Ba3Mg3Cu2Au (P-6)

Ba3Mg3Cu2Au was modelled from BaMgAu (P-62m) by replacing 66.7% of the Au by Cu in an ordered pattern.

Method
The geometry is from r2SCAN (VASP, 520 eV cutoff) under symmetry constraints. Values from PBEsol (GPAW) and the machine-learned potential PET-OMAD-S follow a separate relaxation.

Computing times, on virtual CPUs of a shared Intel Xeon server
Method | k-points | One run
r2SCAN (VASP) | 5×5×8 | not given
r2SCAN (GPAW) | 5×5×8 | 8.1 min on 8 CPUs
PBEsol (GPAW) | 5×5×8 | 3.6 min on 2 CPUs
PET-OMAD-S | n/a | under 1 s on 1 CPU
One run is the wall time to compute the 9-atom cell from scratch, at fixed geometry with those k-points, plus any analysis of its bands, orbitals and charges, which differs between methods.

The density of states is a broadened average over interpolated bands, and can be 20% or more from the value at the Fermi level itself. The k-mesh alone can make changes of about 3% in the density of states, so its trend here is hardly resolved.

Structure
The crystal is hexagonal (P-6). Its primitive cell in POSCAR format:
Ba3Mg3Cu2Au
1.0
4.1511 7.1899 0
4.1511 -7.1899 0
0 0 -4.3635
Mg Ba Cu Au
3 3 2 1
Direct
0.783 0.0012 0.5
0.2181 0.217 0.5
0.9988 0.7819 0.5
0.4183 0.997 0
0.5787 0.5817 0
0.003 0.4213 0
0 0 0
0.3333 0.6667 0.5
0.6667 0.3333 0.5

Properties
Method | Formation energy (eV/atom) | Volume per atom (Å³) | Bulk modulus (GPa) | Density of states within 0.4 eV of E_F (states/eV per atom)
r2SCAN | −0.189 | 28.94 | n/a | 0.67
PBEsol | −0.178 | 27.61 | n/a | 0.68
PET-OMAD-S | −0.145 | 27.57 | 29 | n/a

It has no band gap in r2SCAN.

Stability
At 0 K, PET-OMAD-S finds no imaginary vibration in a supercell of 18 atoms.